LiMg2Pt (Fm-3m)

The starting structure is that of LiMg2Ga (Fm-3m), with Ga replaced by Pt.

Method
PBE: plane-wave DFT (VASP), gave the structure
PET-OMAD-S: machine-learned potential, relaxed for itself
LDA: plane-wave DFT (GPAW), relaxed for itself

Computing times, on virtual CPUs of a shared server
Method | k-points | One run
PBE (VASP) | 9×9×9 | not given
LDA (GPAW) | 9×9×9 | 19 s on 2 CPUs
TPSS (Quantum ESPRESSO) | 9×9×9 | not given
PET-OMAD-S | n/a | under 1 s on 1 CPU
One run is the wall time to compute the 4-atom cell from scratch, at fixed geometry with those k-points, plus any analysis of its bands, orbitals and charges, which differs between methods.

The density of states is a broadened average over interpolated bands, and can be 20% or more from the value at the Fermi level itself. The Fermi velocity is from interpolated bands, which at times puts it 10 to 20% too low. The k-mesh alone can make changes of about 3% in the density of states, so its trend here is hardly resolved.

Structure
The crystal is cubic (Fm-3m). Its primitive cell in POSCAR format:
LiMg2Pt
1.0
0 -2.6227 3.709
2.2713 1.3113 3.709
-2.2713 1.3113 3.709
Li Mg Pt
1 2 1
Direct
0.5 0.5 0.5
0.75 0.75 0.75
0.25 0.25 0.25
0 0 0

Properties
Property | PBE | PET-OMAD-S | LDA
Formation energy (eV/atom) | −0.631 | −0.596 | −0.624
Volume per atom (Å³) | 16.57 | 16.09 | 15.55
Bulk modulus (GPa) | 72 | 72 | n/a
Density of states at E_F (states/eV per atom) | 0.37 | n/a | 0.35
Shear modulus (GPa) | 35 | 35 | n/a
Debye temperature from elasticity (K) | 306 | 304 | n/a
Highest phonon at Γ (cm⁻¹) | 356 | 357 | 372
Mean Fermi velocity (10⁵ m/s) | 8.2 | n/a | 8.4

It has no band gap in PBE, and the states at the Fermi level are mainly Pt d and Pt p.

Stability
At 0 K, PBE finds no imaginary vibration at the zone centre.